Relaxed structures: SrScSn

Films of SrScSn with (100) faces were cut to different thicknesses. Each has the bulk's composition, and bare surfaces. Indices refer to the conventional cell of the ordered crystal (P4/nmm). The in-plane lattice was held at the bulk's, and all atoms relaxed.

The (100) surface of SrScSn (P4/nmm), 4.8 Å film, relaxed in r2SCAN:
6
Lattice="4.7874 0 0 0 8.2717 0 0 0 15.3861" pbc="T T F"
Sr 2.394 3.04 6.276
Sc 0 7.928 6.606
Sn 2.394 6.313 7.043
Sn 0 1.959 8.343
Sc 2.394 0.344 8.78
Sr 0 5.232 9.11

The (100) surface of SrScSn (P4/nmm), 4.8 Å film, relaxed in PBEsol:
6
Lattice="4.7721 0 0 0 8.0298 0 0 0 15.3861" pbc="T T F"
Sr 2.386 2.885 6.301
Sc 0 7.719 6.609
Sn 2.386 6.117 6.984
Sn 0 1.913 8.402
Sc 2.386 0.311 8.777
Sr 0 5.145 9.085

The (100) surface of SrScSn (P4/nmm), 7.2 Å film, relaxed in r2SCAN:
9
Lattice="4.7874 0 0 0 8.2717 0 0 0 17.7721" pbc="T T F"
Sr 2.394 2.983 6.544
Sn 2.394 6.477 6.544
Sc 0 8.062 6.592
Sn 0 1.939 8.886
Sr 0 5.396 8.886
Sc 2.394 8.269 8.886
Sr 2.394 2.983 11.228
Sn 2.394 6.477 11.228
Sc 0 8.062 11.18

The (100) surface of SrScSn (P4/nmm), 7.2 Å film, relaxed in PBEsol:
9
Lattice="4.7721 0 0 0 8.0298 0 0 0 17.7721" pbc="T T F"
Sr 2.386 2.866 6.535
Sn 2.386 6.296 6.543
Sc 0 7.856 6.6
Sc 2.386 0.011 8.886
Sn 0 1.852 8.886
Sr 0 5.24 8.886
Sr 2.386 2.866 11.237
Sn 2.386 6.296 11.229
Sc 0 7.856 11.173

The (100) surface of SrScSn (P4/nmm), 9.5 Å film, relaxed in r2SCAN:
12
Lattice="4.7874 0 0 0 8.2717 0 0 0 20.1582" pbc="T T F"
Sr 2.394 2.922 6.505
Sn 2.394 6.311 6.715
Sc 0 7.893 6.753
Sn 0 1.872 8.642
Sc 2.394 8.19 8.987
Sr 0 5.324 9.054
Sr 2.394 2.947 11.104
Sc 0 0.082 11.171
Sn 2.394 6.4 11.516
Sc 2.394 0.379 13.405
Sn 0 1.96 13.444
Sr 0 5.35 13.654

The (100) surface of SrScSn (P4/nmm), 9.5 Å film, relaxed in PBEsol:
12
Lattice="4.7721 0 0 0 8.0298 0 0 0 20.1582" pbc="T T F"
Sr 2.386 2.727 6.475
Sc 0 7.679 6.631
Sn 2.386 6.091 6.69
Sn 0 1.731 8.697
Sc 2.386 7.96 8.92
Sr 0 5.169 9.018
Sr 2.386 2.86 11.14
Sc 0 0.07 11.238
Sn 2.386 6.299 11.461
Sc 2.386 0.351 13.528
Sn 0 1.939 13.469
Sr 0 5.303 13.683

The (100) surface of SrScSn (P4/nmm), 11.9 Å film, relaxed in r2SCAN:
15
Lattice="4.7874 0 0 0 8.2717 0 0 0 22.5443" pbc="T T F"
Sr 2.394 2.967 6.462
Sn 2.394 6.473 6.61
Sc 0 8.067 6.6
Sn 0 1.885 8.761
Sc 2.394 0.009 8.946
Sr 0 5.393 8.919
Sc 0 0.012 11.272
Sr 2.394 2.904 11.272
Sn 2.394 6.417 11.272
Sc 2.394 0.009 13.599
Sr 0 5.393 13.625
Sn 0 1.885 13.783
Sn 2.394 6.473 15.935
Sc 0 8.067 15.944
Sr 2.394 2.967 16.082

The (100) surface of SrScSn (P4/nmm), 11.9 Å film, relaxed in PBEsol:
15
Lattice="4.7721 0 0 0 8.0298 0 0 0 22.5443" pbc="T T F"
Sr 2.386 2.836 6.471
Sn 2.386 6.258 6.598
Sc 0 7.842 6.572
Sn 0 1.807 8.792
Sc 2.386 0.022 8.897
Sr 0 5.255 8.925
Sc 0 0.049 11.272
Sr 2.386 2.808 11.272
Sn 2.386 6.3 11.272
Sc 2.386 0.022 13.648
Sr 0 5.255 13.62
Sn 0 1.807 13.753
Sn 2.386 6.258 15.946
Sc 0 7.842 15.972
Sr 2.386 2.836 16.073
